Relaxed structures: Mg3Cd2Zn3O8

A uniaxial stress strained Mg3Cd2Zn3O8 along [1-100]. Positive strain is tensile. The atoms and the rest of the lattice relaxed, so that the only stress is the imposed one.

Mg3Cd2Zn3O8 (P3m1), -3% uniaxial strain along [1-100], relaxed in PBE (GPAW):
{"group": "Cm", "cell": {"a": 5.638, "b": 3.401, "c": 22.01, "beta": 90.15}, "sites": [["Cd", "2a", 0.4951, 0.5, 0.1211], ["Cd", "2a", 0.4957, 0.5, 0.6221], ["Mg", "2a", 0.3345, 0, 0.7571], ["Mg", "2a", 0.336, 0, 0.9932], ["Mg", "2a", 0.3364, 0, 0.4942], ["O", "2a", 0.3384, 0, 0.1661], ["O", "2a", 0.3386, 0, 0.9029], ["O", "2a", 0.339, 0, 0.4039], ["O", "2a", 0.3391, 0, 0.6673], ["O", "2a", 0.4944, 0.5, 0.2841], ["O", "2a", 0.495, 0.5, 0.7834], ["O", "2a", 0.4966, 0.5, 0.0199], ["O", "2a", 0.497, 0.5, 0.5209], ["Zn", "2a", 0.3343, 0, 0.2558], ["Zn", "2a", 0.498, 0.5, 0.8735], ["Zn", "2a", 0.4985, 0.5, 0.3746]]}

Mg3Cd2Zn3O8 (P3m1), -1.5% uniaxial strain along [1-100], relaxed in PBE (GPAW):
{"group": "Cm", "cell": {"a": 5.725, "b": 3.377, "c": 21.944, "beta": 90.07}, "sites": [["Cd", "2a", 0.4977, 0.5, 0.1214], ["Cd", "2a", 0.4979, 0.5, 0.6224], ["Mg", "2a", 0.334, 0, 0.7573], ["Mg", "2a", 0.3347, 0, 0.9933], ["Mg", "2a", 0.3348, 0, 0.4943], ["O", "2a", 0.3357, 0, 0.1659], ["O", "2a", 0.3359, 0, 0.9027], ["O", "2a", 0.3359, 0, 0.4036], ["O", "2a", 0.336, 0, 0.6672], ["O", "2a", 0.4973, 0.5, 0.2839], ["O", "2a", 0.4977, 0.5, 0.7833], ["O", "2a", 0.4985, 0.5, 0.0197], ["O", "2a", 0.4985, 0.5, 0.5207], ["Zn", "2a", 0.3338, 0, 0.256], ["Zn", "2a", 0.4991, 0.5, 0.8737], ["Zn", "2a", 0.4992, 0.5, 0.3747]]}

Mg3Cd2Zn3O8 (P3m1), +1.5% uniaxial strain along [1-100], relaxed in PBE (GPAW):
{"group": "Cm", "cell": {"a": 5.899, "b": 3.336, "c": 21.77, "beta": 90.05}, "sites": [["Cd", "2a", 0.498, 0.5, 0.1221], ["Cd", "2a", 0.4981, 0.5, 0.6231], ["Mg", "2a", 0.1673, 0.5, 0.7578], ["Mg", "2a", 0.1678, 0.5, 0.9936], ["Mg", "2a", 0.1679, 0.5, 0.4946], ["O", "2a", 0.1689, 0.5, 0.9021], ["O", "2a", 0.1689, 0.5, 0.1654], ["O", "2a", 0.169, 0.5, 0.4031], ["O", "2a", 0.169, 0.5, 0.6667], ["O", "2a", 0.4977, 0.5, 0.2834], ["O", "2a", 0.498, 0.5, 0.7829], ["O", "2a", 0.4986, 0.5, 0.0193], ["O", "2a", 0.4987, 0.5, 0.5203], ["Zn", "2a", 0.1672, 0.5, 0.2565], ["Zn", "2a", 0.4991, 0.5, 0.8741], ["Zn", "2a", 0.4993, 0.5, 0.3751]]}

Mg3Cd2Zn3O8 (P3m1), +3% uniaxial strain along [1-100], relaxed in PBE (GPAW):
{"group": "Cm", "cell": {"a": 5.986, "b": 3.319, "c": 21.665, "beta": 90.09}, "sites": [["Cd", "2a", 0.4961, 0.5, 0.1225], ["Cd", "2a", 0.4963, 0.5, 0.6235], ["Mg", "2a", 0.1678, 0.5, 0.7581], ["Mg", "2a", 0.1689, 0.5, 0.9937], ["Mg", "2a", 0.169, 0.5, 0.4948], ["O", "2a", 0.1708, 0.5, 0.1651], ["O", "2a", 0.1708, 0.5, 0.9017], ["O", "2a", 0.1709, 0.5, 0.6665], ["O", "2a", 0.171, 0.5, 0.4028], ["O", "2a", 0.4957, 0.5, 0.2831], ["O", "2a", 0.4962, 0.5, 0.7827], ["O", "2a", 0.4974, 0.5, 0.019], ["O", "2a", 0.4975, 0.5, 0.5201], ["Zn", "2a", 0.1676, 0.5, 0.2567], ["Zn", "2a", 0.4985, 0.5, 0.8743], ["Zn", "2a", 0.4988, 0.5, 0.3753]]}

Mg3Cd2Zn3O8 (P3m1), +3% uniaxial strain along [1-100], other dimensions held, relaxed in PBE (GPAW):
{"group": "Cm", "cell": {"a": 5.986, "b": 3.356, "c": 21.863, "beta": 90.0}, "sites": [["Cd", "2a", 0.4974, 0.5, 0.1227], ["Cd", "2a", 0.4975, 0.5, 0.6236], ["Mg", "2a", 0.1676, 0.5, 0.7578], ["Mg", "2a", 0.168, 0.5, 0.9937], ["Mg", "2a", 0.1682, 0.5, 0.4947], ["O", "2a", 0.1695, 0.5, 0.9019], ["O", "2a", 0.1697, 0.5, 0.4029], ["O", "2a", 0.1698, 0.5, 0.1651], ["O", "2a", 0.1699, 0.5, 0.6664], ["O", "2a", 0.4969, 0.5, 0.2831], ["O", "2a", 0.4973, 0.5, 0.7828], ["O", "2a", 0.4979, 0.5, 0.0194], ["O", "2a", 0.498, 0.5, 0.5204], ["Zn", "2a", 0.1674, 0.5, 0.2564], ["Zn", "2a", 0.499, 0.5, 0.8742], ["Zn", "2a", 0.4992, 0.5, 0.375]]}
